Relaxed structures: Pb3CdSSe3

One point defect at a time was put into Pb3CdSSe3: Se-on-S antisite; Cd-on-Pb antisite (site 1 of 3); H interstitial. The perfect cell has 32 atoms. Its lattice was held, and the atoms relaxed.

A neutral Se-on-S antisite in Pb3CdSSe3 (P1), 32-atom cell, relaxed in r2SCAN:
32
Lattice="5.7027 -2.1273 7.2276 7.019 6.3818 -0.039 -8.3353 2.1273 7.3057" pbc="T T T"
Se 5.105 4.249 0.698
Pb 3.169 2.132 1.745
Se 1.288 0.003 2.851
Se 1.291 4.253 2.87
Pb 6.317 4.257 3.624
Pb -0.657 2.121 3.733
Se 4.265 2.131 4.595
Se 4.275 6.378 4.631
Cd 2.484 0.064 5.455
Cd -4.587 2.122 5.526
Cd 2.433 4.262 5.484
S 0.766 2.145 6.238
Se 7.799 4.255 6.199
S 0.758 6.38 6.239
Pb -1.271 0.019 7.23
Pb 5.744 2.114 7.184
Pb -1.247 4.256 7.208
Se 3.789 -0.012 7.998
Se -3.24 2.143 8.028
Se 3.792 4.255 7.986
Pb 1.861 2.123 9.022
Pb 8.895 4.255 9.044
Pb 1.862 6.382 9.031
Se -0.015 -0.001 10.145
Se -0.02 4.256 10.111
Pb -1.991 2.122 10.999
Pb 5.032 4.257 10.961
Se 2.97 6.39 11.847
Se 2.95 2.121 11.858
Cd 1.161 4.187 12.706
S -0.561 2.108 13.503
Pb -2.571 0.002 14.465

A neutral Se-on-S antisite in Pb3CdSSe3 (P1), 32-atom cell, relaxed in PBEsol:
32
Lattice="5.6535 -2.102 7.1459 6.9369 6.306 -0.0216 -8.2203 2.102 7.1891" pbc="T T T"
Se 5.057 4.201 0.708
Pb 3.138 2.109 1.726
Se 1.273 0.001 2.809
Se 1.269 4.202 2.829
Pb 6.225 4.207 3.576
Pb -0.672 2.091 3.665
Se 4.206 2.114 4.551
Se 4.215 6.303 4.59
Cd 2.468 0.063 5.39
Cd -4.521 2.096 5.445
Cd 2.416 4.211 5.42
Se 7.735 4.205 6.134
S 0.781 2.119 6.163
S 0.775 6.305 6.163
Pb -1.201 0.025 7.141
Pb -8.123 2.103 7.126
Pb 5.729 2.083 7.109
Pb -1.18 4.207 7.112
Se 3.777 -0.016 7.916
Se -3.166 2.12 7.931
Se 3.785 4.203 7.904
Pb 1.865 2.098 8.899
Pb 8.814 4.2 8.944
Pb 1.867 6.306 8.907
Se -0.003 0.001 10.005
Se -0.007 4.206 9.971
Pb -1.97 2.099 10.832
Pb 4.968 4.207 10.809
Se 2.925 2.087 11.713
Se 2.938 6.313 11.705
Cd 1.176 4.138 12.538
S -0.511 2.084 13.328

A neutral Cd-on-Pb antisite (site 1 of 3) in Pb3CdSSe3 (P1), 32-atom cell, relaxed in r2SCAN:
32
Lattice="5.7027 -2.1273 7.2276 7.019 6.3818 -0.039 -8.3353 2.1273 7.3057" pbc="T T T"
Se 5.211 4.147 0.729
Pb 3.196 2.114 1.769
Se 1.309 4.219 2.851
Se 1.283 0.012 2.982
Pb 6.338 4.238 3.679
Pb -0.679 2.168 3.795
Se 4.209 2.099 4.619
Se 4.222 6.373 4.637
Cd 2.606 -0.2 5.409
Cd -4.478 2.239 5.482
Cd 2.398 4.259 5.508
S 7.837 4.156 6.195
S 0.613 6.279 6.334
S 0.505 2.453 6.353
Pb -1.28 0.068 7.203
Pb 5.773 2.119 7.154
Cd -1.207 4.326 7.175
Pb -1.256 8.451 7.206
Se 3.73 -0.001 7.941
Se -3.196 2.168 7.972
Se 3.809 4.285 8
Pb 1.842 2.168 9.028
Pb 8.912 4.235 8.958
Pb 1.863 6.386 8.967
Se -0.107 4.276 9.96
Se 0.026 -0.012 10.165
Pb -1.959 2.136 10.961
Pb 5.079 4.218 10.957
Se 2.971 2.205 11.903
Se 3.02 6.29 11.853
Cd 1.132 4.221 12.732
S -0.558 2.144 13.47

A neutral Cd-on-Pb antisite (site 1 of 3) in Pb3CdSSe3 (P1), 32-atom cell, relaxed in PBEsol:
32
Lattice="5.6535 -2.102 7.1459 6.9369 6.306 -0.0216 -8.2203 2.102 7.1891" pbc="T T T"
Se 5.165 4.094 0.719
Pb 3.162 2.082 1.729
Se 1.296 4.174 2.805
Se 1.259 0.009 2.91
Pb 6.236 4.19 3.631
Pb -0.7 2.138 3.72
Se 4.144 2.067 4.576
Se 4.181 6.295 4.579
Cd 2.568 -0.169 5.357
Cd -4.48 2.137 5.437
Cd 2.386 4.212 5.442
S 7.763 4.154 6.129
S 0.676 6.248 6.226
S 0.542 2.428 6.281
Pb -1.18 0.047 7.115
Pb 5.748 2.097 7.084
Cd -1.179 4.26 7.081
Pb -1.191 8.374 7.122
Se 3.742 0.009 7.882
Se -3.11 2.143 7.885
Se 3.811 4.236 7.911
Pb 1.848 2.145 8.917
Pb 8.836 4.173 8.865
Pb 1.871 6.319 8.867
Se -0.082 4.23 9.835
Se 0.042 -0.017 10.004
Pb -1.949 2.104 10.788
Pb 5.013 4.159 10.809
Se 2.991 6.226 11.701
Se 2.95 2.151 11.781
Cd 1.136 4.176 12.545
S -0.511 2.106 13.301

A neutral H interstitial in Pb3CdSSe3 (P1), 32-atom cell, relaxed in r2SCAN:
33
Lattice="5.7027 -2.1273 7.2276 7.019 6.3818 -0.039 -8.3353 2.1273 7.3057" pbc="T T T"
Se 5.129 4.256 0.74
Pb 3.159 2.141 1.758
Se 1.214 0.019 2.845
Se 1.199 4.226 2.93
Pb 6.303 4.267 3.692
Pb -0.753 2.127 3.778
Se 4.327 1.964 4.583
Se 4.124 6.279 4.669
Cd 2.617 3.864 5.377
Cd 2.376 -0.042 5.494
Cd -4.578 2.386 5.507
H 1.844 6.118 5.711
S 0.788 2.089 6.241
S 7.757 4.259 6.216
S 0.684 6.61 6.252
Pb 5.768 2.147 7.211
Pb -1.293 4.232 7.247
Pb 5.72 6.355 7.155
Pb 5.636 -1.948 7.266
Se -3.235 2.156 8.004
Se 3.741 4.272 7.995
Se 3.746 0.025 8.062
Pb 1.795 2.166 9.039
Pb 8.842 4.224 9.026
Pb 1.823 6.426 9.127
Se -0.017 -0.026 10.143
Se -0.066 4.272 10.128
Pb 4.952 4.29 10.875
Pb -1.957 2.083 10.981
Se 2.928 2.188 11.87
Se 2.887 6.403 11.887
Cd 1.096 4.314 12.775
S -0.581 2.222 13.52

A neutral H interstitial in Pb3CdSSe3 (P1), 32-atom cell, relaxed in PBEsol:
33
Lattice="5.6535 -2.102 7.1459 6.9369 6.306 -0.0216 -8.2203 2.102 7.1891" pbc="T T T"
Se 5.089 4.203 0.746
Pb 3.131 2.118 1.741
Se 1.204 0.023 2.816
Se 1.188 4.172 2.898
Pb 6.206 4.217 3.648
Pb -0.775 2.088 3.709
Se 4.279 1.934 4.536
Se 4.042 6.229 4.634
Cd 2.586 3.825 5.317
Cd 2.36 -0.042 5.424
Cd -4.507 2.343 5.429
H 1.867 6.057 5.615
S 0.779 2.063 6.173
S 7.687 4.205 6.16
S 0.675 6.521 6.184
Pb 5.738 2.124 7.137
Pb -1.206 4.181 7.147
Pb 5.714 6.283 7.09
Pb 5.631 -1.916 7.174
Se -3.164 2.125 7.91
Se 3.714 4.225 7.895
Se 3.719 0.038 7.971
Pb 1.8 2.145 8.927
Pb 8.77 4.159 8.912
Pb 1.828 6.352 8.984
Se 0.007 -0.032 9.994
Se -0.054 4.233 10.004
Pb 4.903 4.241 10.742
Pb -1.929 2.044 10.803
Se 2.911 2.17 11.727
Se 2.873 6.327 11.741
Cd 1.114 4.257 12.612
S -0.541 2.187 13.349
